Relaxed structures: BaMoS4

A uniaxial stress strained BaMoS4 along [001]. Positive strain is tensile. The atoms and the rest of the lattice relaxed, so that the only stress is the imposed one.

BaMoS4 (I41/a), relaxed in AM05 (VASP):
{"group": "I4_1/a", "origin": 2, "cell": {"a": 6.395, "c": 16.378}, "sites": [["Ba", "4b", 0, 0.25, 0.625], ["Mo", "4a", 0, 0.25, 0.125], ["S", "16f", 0.1033, 0.4899, 0.7989]]}

BaMoS4 (I41/a), -1% uniaxial strain along [001], relaxed in r2SCAN (VASP):
{"group": "I4_1/a", "origin": 2, "cell": {"a": 6.507, "c": 16.17}, "sites": [["Ba", "4b", 0, 0.25, 0.625], ["Mo", "4a", 0, 0.25, 0.125], ["S", "16f", 0.109, 0.4957, 0.7981]]}

BaMoS4 (I41/a), -1% uniaxial strain along [001], relaxed in PBEsol (GPAW):
{"group": "I4_1/a", "origin": 2, "cell": {"a": 6.363, "c": 16.139}, "sites": [["Ba", "4b", 0, 0.25, 0.625], ["Mo", "4a", 0, 0.25, 0.125], ["S", "16f", 0.1025, 0.4878, 0.7977]]}

BaMoS4 (I41/a), -2% uniaxial strain along [001], relaxed in r2SCAN (VASP):
{"group": "I4_1/a", "origin": 2, "cell": {"a": 6.529, "c": 16.007}, "sites": [["Ba", "4b", 0, 0.25, 0.625], ["Mo", "4a", 0, 0.25, 0.125], ["S", "16f", 0.1101, 0.4966, 0.7977]]}

BaMoS4 (I41/a), -2% uniaxial strain along [001], relaxed in PBEsol (GPAW):
{"group": "I4_1/a", "origin": 2, "cell": {"a": 6.389, "c": 15.976}, "sites": [["Ba", "4b", 0, 0.25, 0.625], ["Mo", "4a", 0, 0.25, 0.125], ["S", "16f", 0.1043, 0.4891, 0.7972]]}

BaMoS4 (I41/a), -3% uniaxial strain along [001], relaxed in r2SCAN (VASP):
{"group": "I4_1/a", "origin": 2, "cell": {"a": 6.554, "c": 15.844}, "sites": [["Ba", "4a", 0, 0.25, 0.125], ["Mo", "4b", 0, 0.25, 0.625], ["S", "16f", 0.1115, 0.4978, 0.2972]]}

BaMoS4 (I41/a), -3% uniaxial strain along [001], relaxed in PBEsol (GPAW):
{"group": "I4_1/a", "origin": 2, "cell": {"a": 6.414, "c": 15.813}, "sites": [["Ba", "4b", 0, 0.25, 0.625], ["Mo", "4a", 0, 0.25, 0.125], ["S", "16f", 0.1063, 0.4906, 0.7968]]}

BaMoS4 (I41/a), -3% uniaxial strain along [001], relaxed in AM05 (VASP):
{"group": "I4_1/a", "origin": 2, "cell": {"a": 6.465, "c": 15.889}, "sites": [["Ba", "4a", 0, 0.25, 0.125], ["Mo", "4b", 0, 0.25, 0.625], ["S", "16f", 0.1072, 0.4932, 0.2975]]}

BaMoS4 (I41/a), -3% uniaxial strain along [001], other dimensions held, relaxed in r2SCAN (VASP):
{"group": "I4_1/a", "origin": 2, "cell": {"a": 6.485, "c": 15.844}, "sites": [["Ba", "4a", 0, 0.25, 0.125], ["Mo", "4b", 0, 0.25, 0.625], ["S", "16f", 0.1114, 0.4957, 0.297]]}

BaMoS4 (I41/a), -3% uniaxial strain along [001], other dimensions held, relaxed in PBEsol (GPAW):
{"group": "I4_1/a", "origin": 2, "cell": {"a": 6.341, "c": 15.813}, "sites": [["Ba", "4b", 0, 0.25, 0.625], ["Mo", "4a", 0, 0.25, 0.125], ["S", "16f", 0.1054, 0.488, 0.7965]]}
